Tetragonal BaPdPtAs2 from first principles

This crystal was modelled from BaPdNiAs2 (I-4m2; itself made from BaPd2As2 by substitution) by replacing Ni by Pt.

How was it computed?
PBEsol: plane-wave DFT (Quantum ESPRESSO), gave the structure
PET-OMat-S: machine-learned potential, relaxed for itself
PBE: plane-wave DFT (VASP), relaxed for itself

Computing times, on virtual CPUs of a shared server
Method | k-points | One run
PBEsol (Quantum ESPRESSO) | 9×9×9 | 1.8 min on 4 CPUs
PBE (VASP) | 9×9×9 | not given
MS2 (VASP) | 9×9×9 | not given
PET-OMat-S | n/a | 5.5 s on 1 CPU
One run is the wall time to compute the 5-atom cell from scratch, at fixed geometry with those k-points, plus any analysis of its bands, orbitals and charges, which differs between methods.

A machine-learned potential finds that this structure, once disturbed, distorts and gains at least 26 meV per atom. Relaxed with PBEsol (VASP) in place of PBEsol (Quantum ESPRESSO), this cell has proportions that differ by 5%, so its geometry is uncertain. The density of states is a broadened average over interpolated bands, and can be 20% or more from the value at the Fermi level itself.

Where are the atoms?
data_BaPdPtAs2
_symmetry_space_group_name_H-M 'I-4m2'
_symmetry_Int_Tables_number 119
_cell_length_a 4.467
_cell_length_b 4.467
_cell_length_c 10.56
_cell_angle_alpha 90
_cell_angle_beta 90
_cell_angle_gamma 90
loop_
_atom_site_label
_atom_site_fract_x
_atom_site_fract_y
_atom_site_fract_z
Pt1 0 0.5 0.25
As1 0 0 0.3652
Pd1 0.5 0 0.25
Ba1 0 0 0

What is known of its stability?
At 0 K, PET-OMat-S finds it unstable, with imaginary vibration at the zone centre (down to 62i cm⁻¹).

What does the calculation predict?
Property | PBEsol | PET-OMat-S | PBE
Formation energy (eV/atom) | −0.723 | −0.714 | −0.719
Volume per atom (Å³) | 21.07 | 22.74 | 22.68
Density of states at E_F (states/eV per atom) | 0.49 | n/a | 0.61

It has no band gap in PBEsol. In VASP, PBEsol gives a density of states at E_F of 0.58 states/eV per atom.